Computed properties of Y2GeSb (Cmcm)

The starting structure is a calculated one from the Alexandria database (agm005753791).

Method
r2SCAN: meta-GGA DFT (our DFT code), gave the structure
PBEsol: plane-wave DFT (our DFT code), relaxed for itself
PET-OMAD-S: machine-learned potential, relaxed for itself

Computing times, on virtual CPUs of a shared AMD EPYC server
Method | k-points | One run
r2SCAN (our DFT code) | 9×8×8 | 2.3 min on 1 CPU
r2SCAN (VASP) | 9×8×8 | not given
PBEsol (our DFT code) | 9×8×8 | 94 s on 1 CPU
r2SCAN+SOC (our DFT code) | 9×8×8 | 88 s on 4 CPUs
HSE06 (our DFT code) | 9×8×8 | 48 s on 16 CPUs
PET-OMAD-S | n/a | under 1 s on 1 CPU
One run is the wall time to compute the 8-atom cell from scratch, at fixed geometry with those k-points, plus any analysis of its bands, orbitals and charges, which differs between methods.

The density of states is a broadened average over interpolated bands, and can be 20% or more from the value at the Fermi level itself.

Structure
The crystal is orthorhombic (Cmcm). Its primitive cell in fractional coordinates:
a, b, c = 4.177, 4.357, 11.824 Å; α, β, γ = 79.38°, 90°, 90°
Ge 0.75 0.5426 0.9148
Ge 0.25 0.4574 0.0852
Y 0.75 0.9398 0.1204
Y 0.25 0.0602 0.8796
Y 0.75 0.6782 0.6435
Y 0.25 0.3218 0.3565
Sb 0.75 0.8116 0.3767
Sb 0.25 0.1884 0.6233

Stability
At 0 K, PBEsol finds no imaginary vibration at the zone centre.

Properties
Property | Method and value
Formation energy (eV/atom) | r2SCAN gives −1.137, PBEsol gives −1.032, PET-OMAD-S gives −1.030
Volume per atom (Å³) | r2SCAN gives 26.44, PBEsol gives 25.36, PET-OMAD-S gives 25.32
Bulk modulus (GPa) | PBEsol gives 71, PET-OMAD-S gives 68
Density of states at E_F (states/eV per atom) | r2SCAN gives 0.33, PBEsol gives 0.35
Shear modulus (GPa) | PBEsol gives 41, PET-OMAD-S gives 37
Debye temperature from elasticity (K) | PBEsol gives 292, PET-OMAD-S gives 278
Highest phonon at Γ (cm⁻¹) | PBEsol gives 208, PET-OMAD-S gives 201

It has no band gap in r2SCAN, and the states at the Fermi level are mainly Y d. It has none in HSE06 either.